BiCr2Sb3 (Pm)

The starting structure is that of CrSb2 (Pnnm), with 1/4 of the Sb replaced by Bi in one ordered arrangement.

Method
The geometry is from PBEsol (VASP, 500 eV cutoff) under symmetry constraints. Single-point runs followed with LAK (VASP). Values from the machine-learned potential MACE-MPA-0 follow a separate relaxation.

Computing times, on virtual CPUs of a shared server
Method | k-points | One run
PBEsol (VASP) | 6×11×5 | 2.3 min on 6 CPUs
LAK (VASP) | 6×11×5 | 48 min on 2 CPUs
MACE-MPA-0 | n/a | under 1 s on 1 CPU
One run is the wall time to compute the 6-atom cell from scratch, at fixed geometry with those k-points, plus any analysis of its bands, orbitals and charges, which differs between methods.

The density of states is a broadened average over interpolated bands, and can be 20% or more from the value at the Fermi level itself. The spins were started parallel, and another order may lie lower.

Structure
The crystal is monoclinic (Pm). Its primitive cell in extended XYZ format, in Å:
6
Lattice="0 0.109 6.0798 3.1828 0 0 0 6.8308 0.0018" pbc="T T T"
Cr 0 0.038 0.022
Cr 1.591 3.444 2.984
Sb 1.591 1.04 4.163
Sb 0 2.426 1.134
Sb 1.591 5.914 1.935
Bi 0 4.488 4.966

Stability
At 0 K, MACE-MPA-0 finds no imaginary vibration in a supercell of 12 atoms. In PBEsol it is unstable against its elements.

Properties
Formation energy (eV/atom): PBEsol gives 0.181, MACE-MPA-0 gives 0.142
Spin moment per atom (μB): PBEsol gives 0.67, LAK gives 1.01
Volume per atom (Å³): PBEsol gives 22.03, MACE-MPA-0 gives 23.76
Bulk modulus (GPa): MACE-MPA-0 gives 59
Density of states at E_F (states/eV per atom): PBEsol gives 0.61, LAK gives 0.29

It has no band gap in PBEsol, and the states at the Fermi level are mainly Cr d.